Sc2Zn3Ge (Fmmm)

This crystal was modelled from Sc2Zn3Si (Fmmm) by replacing Si by Ge.

Method
The geometry is from r2SCAN (our DFT code, 500 eV cutoff) under symmetry constraints. Values from the hybrid HSE06 (our DFT code), PBEsol (our DFT code) and the machine-learned potential PET-MAD-S 1.6 follow a separate relaxation.

Computing times, on virtual CPUs of a shared AMD EPYC server
Method | k-points | One run
r2SCAN (our DFT code) | 6×6×6 | 82 s on 1 CPU
r2SCAN (VASP) | 6×6×6 | not given
PBEsol (our DFT code) | 6×6×6 | 58 s on 1 CPU
r2SCAN (our DFT code, second run) | 6×6×6 | 41 s on 1 CPU
HSE06 (our DFT code) | 6×6×6 | 52 s on 8 CPUs
PET-MAD-S 1.6 | n/a | under 1 s on 1 CPU
One run is the wall time to compute the 12-atom cell from scratch, at fixed geometry with those k-points, plus any analysis of its bands, orbitals and charges, which differs between methods.

A machine-learned potential finds that this structure, once disturbed, distorts and gains at least 6 meV per atom. HSE06 tends to make a metal's bands too wide and its moments too large, so a GGA is often nearer to measurement. The density of states is a broadened average over interpolated bands, and can be 20% or more from the value at the Fermi level itself.

Structure
The crystal is orthorhombic, Fmmm (No. 69), with a = 6.518 Å, b = 8.537 Å, c = 14.750 Å. Its sites are Ge 8i (0, 0, 0.3335); Sc 8f (1/4, 1/4, 1/4), 8g (0.248, 0, 0); Zn 8i (0, 0, 0.1647), 16m (0, 0.249, 0.0822).

Properties
Method | Formation energy (eV/atom) | Volume per atom (Å³) | Density of states within 0.4 eV of E_F (states/eV per atom)
r2SCAN | −0.529 | 17.10 | 0.52
HSE06 | −0.498 | 17.43 | 0.44
PBEsol | −0.515 | 16.67 | 0.55
PET-MAD-S 1.6 | −0.539 | 17.12 | n/a

It has no band gap in r2SCAN, and the states at the Fermi level are mainly Sc d. It has none in HSE06 either.

Stability
At 0 K, PBEsol finds it unstable, with imaginary vibration at the zone centre (down to 39i cm⁻¹).